Relaxed structures: Zr2Fe

A uniaxial stress strained Zr2Fe along [100]. Positive strain is tensile. The atoms and the rest of the lattice relaxed, so that the only stress is the imposed one.

Zr2Fe (I4/mcm), relaxed in r2SCAN (our DFT code):
{"group": "I4/mcm", "cell": {"a": 6.226, "c": 5.748}, "sites": [["Fe", "4a", 0, 0, 0.25], ["Zr", "8h", 0.181, 0.319, 0.5]]}

Zr2Fe (I4/mcm), +0.5% uniaxial strain along [100], relaxed in r2SCAN (our DFT code):
{"group": "Ibam", "cell": {"a": 6.203, "b": 6.257, "c": 5.745}, "sites": [["Fe", "4a", 0, 0, 0.25], ["Zr", "8j", 0.1813, 0.3194, 0]]}

Zr2Fe (I4/mcm), +0.5% uniaxial strain along [100], relaxed in PBEsol (our DFT code):
{"group": "Ibam", "cell": {"a": 6.156, "b": 6.209, "c": 5.644}, "sites": [["Fe", "4a", 0, 0, 0.25], ["Zr", "8j", 0.1796, 0.3214, 0]]}

Zr2Fe (I4/mcm), +1% uniaxial strain along [100], relaxed in r2SCAN (our DFT code):
{"group": "Ibam", "cell": {"a": 6.181, "b": 6.288, "c": 5.742}, "sites": [["Fe", "4a", 0, 0, 0.25], ["Zr", "8j", 0.1816, 0.3197, 0]]}

Zr2Fe (I4/mcm), +1% uniaxial strain along [100], relaxed in PBEsol (our DFT code):
{"group": "Ibam", "cell": {"a": 6.134, "b": 6.24, "c": 5.64}, "sites": [["Fe", "4a", 0, 0, 0.25], ["Zr", "8j", 0.18, 0.3219, 0]]}

Zr2Fe (I4/mcm), +1.5% uniaxial strain along [100], relaxed in r2SCAN (our DFT code):
{"group": "Ibam", "cell": {"a": 6.157, "b": 6.319, "c": 5.74}, "sites": [["Fe", "4a", 0, 0, 0.25], ["Zr", "8j", 0.1819, 0.3201, 0]]}

Zr2Fe (I4/mcm), +1.5% uniaxial strain along [100], relaxed in PBEsol (our DFT code):
{"group": "Ibam", "cell": {"a": 6.112, "b": 6.271, "c": 5.636}, "sites": [["Fe", "4a", 0, 0, 0.25], ["Zr", "8j", 0.1804, 0.3225, 0]]}

Zr2Fe (I4/mcm), +1.5% uniaxial strain along [100], relaxed in LDA (CP2K):
{"group": "Ibam", "cell": {"a": 6.047, "b": 6.207, "c": 5.593}, "sites": [["Fe", "4a", 0, 0, 0.25], ["Zr", "8j", 0.1809, 0.3232, 0]]}

Zr2Fe (I4/mcm), +1.5% uniaxial strain along [100], other dimensions held, relaxed in r2SCAN (our DFT code):
{"group": "Ibam", "cell": {"a": 6.226, "b": 6.319, "c": 5.748}, "sites": [["Fe", "4a", 0, 0, 0.25], ["Zr", "8j", 0.1819, 0.3195, 0]]}

Zr2Fe (I4/mcm), +1.5% uniaxial strain along [100], other dimensions held, relaxed in PBEsol (our DFT code):
{"group": "Ibam", "cell": {"a": 6.178, "b": 6.271, "c": 5.647}, "sites": [["Fe", "4a", 0, 0, 0.25], ["Zr", "8j", 0.1803, 0.3217, 0]]}
